TaNb2Ag6In3 (Cmmm)

TaNb2Ag6In3 was derived from NbAu2Ga (P4/mmm) by replacing 33.3% of the Nb by Ta in an ordered pattern, then replacing Ga by In, then replacing Au by Ag.

We optimised the atoms and lattice with plane-wave r2SCAN, keeping the symmetry. For comparison we relaxed it with the hybrid HSE06, PBEsol and r2SCAN+D3(BJ)+SOC.

Computing times, on virtual CPUs of a shared AMD EPYC server
Method | k-points | One run
r2SCAN | 7×7×4 | 92 s on 1 CPU
PBEsol | 7×7×4 | 70 s on 1 CPU
r2SCAN+D3(BJ)+SOC | 7×7×4 | 64 s on 4 CPUs
HSE06 | 7×7×4 | 47 s on 12 CPUs
HISS | 7×7×4 | 49 s on 12 CPUs
One run is the wall time to compute the 12-atom cell from scratch, at fixed geometry with those k-points, plus any analysis of its bands, orbitals and charges, which differs between methods.

HSE06 tends to make a metal's bands too wide and its moments too large, so a GGA is often nearer to measurement. The density of states is a broadened average over interpolated bands, and can be 20% or more from the value at the Fermi level itself.

Formation energy (eV/atom): r2SCAN gives 0.182, HSE06 gives 0.194, PBEsol gives 0.147, r2SCAN+D3(BJ)+SOC gives 0.174
Volume per atom (Å³): r2SCAN gives 18.52, HSE06 gives 18.59, PBEsol gives 17.99, r2SCAN+D3(BJ)+SOC gives 18.11
Bulk modulus (GPa): PBEsol gives 118
Density of states within 0.4 eV of E_F (states/eV per atom): r2SCAN gives 0.54, HSE06 gives 0.43, PBEsol gives 0.56, r2SCAN+D3(BJ)+SOC gives 0.53
Shear modulus (GPa): PBEsol gives 31
Debye temperature from elasticity (K): PBEsol gives 221
Highest phonon at Γ (cm⁻¹): r2SCAN gives 186, PBEsol gives 194

It has no band gap in r2SCAN. It has none in HSE06 or HISS either.

At 0 K, r2SCAN finds no imaginary vibration at the zone centre. In r2SCAN it is unstable against its elements.

The crystal is orthorhombic (Cmmm). Its primitive cell in fractional coordinates:
a, b, c = 4.158, 6.504, 8.672 Å; α, β, γ = 90°, 90°, 108.64°
In 0.5 0 0.5
In 0.8334 0.6668 0.5
In 0.1666 0.3332 0.5
Ta 0.5 0 0
Nb 0.8335 0.667 0
Nb 0.1665 0.333 0
Ag 0 0 0.2425
Ag 0.3338 0.6676 0.243
Ag 0.6662 0.3324 0.243
Ag 0 0 0.7575
Ag 0.3338 0.6676 0.757
Ag 0.6662 0.3324 0.757